Computed properties of Ta4Co6RuCu (Cm)

Ta4Co6RuCu was derived from Ta4Co6AgCu (Cm; itself made from TaCo2 by substitution) by replacing Ag by Ru.

Structure relaxed by PBEsol in a DFT program. Also run on that structure: r2SCAN. Relaxed separately: the machine-learned potential PET-OMat-S.

Computing times, on virtual CPUs of a shared Intel Xeon (Granite Rapids) server
Method | k-points | One run
PBEsol | 7×7×4 | 2.1 min on 16 CPUs
r2SCAN | 7×7×4 | 5.7 min on 4 CPUs
PET-OMat-S | n/a | under 1 s on 1 CPU
One run is the wall time to compute the 12-atom cell from scratch, at fixed geometry with those k-points, plus any analysis of its bands, orbitals and charges, which differs between methods.

The density of states is a broadened average over interpolated bands, and can be 20% or more from the value at the Fermi level itself. The spins were started parallel, and another order may lie lower.

data_Ta4Co6RuCu
_symmetry_space_group_name_H-M 'Cm'
_symmetry_Int_Tables_number 8
_cell_length_a 8.351
_cell_length_b 4.762
_cell_length_c 7.681
_cell_angle_alpha 90
_cell_angle_beta 91.04
_cell_angle_gamma 90
loop_
_atom_site_label
_atom_site_fract_x
_atom_site_fract_y
_atom_site_fract_z
Co1 0.1704 0 0.2463
Co2 0.415 0.2475 0.248
Co3 0.0786 0.2544 0.7604
Co4 0.9984 0 0.0032
Cu1 0.0141 0 0.497
Ru1 0.8268 0 0.7404
Ta1 0.6713 0 0.4288
Ta2 0.3413 0 0.5604
Ta3 0.6618 0 0.0621
Ta4 0.3287 0 0.9449

Property | PBEsol | PET-OMat-S | r2SCAN
Formation energy (eV/atom) | −0.181 | −0.156 | n/a
Spin moment per atom (μB) | 0.18 | n/a | 0.75
Volume per atom (Å³) | 12.73 | 13.17 | n/a
Density of states within 0.4 eV of E_F (states/eV per atom) | 1.28 | n/a | 1.02

It has no band gap in PBEsol.

At 0 K, PET-OMat-S finds it unstable, with imaginary vibration at the zone centre (down to 60i cm⁻¹).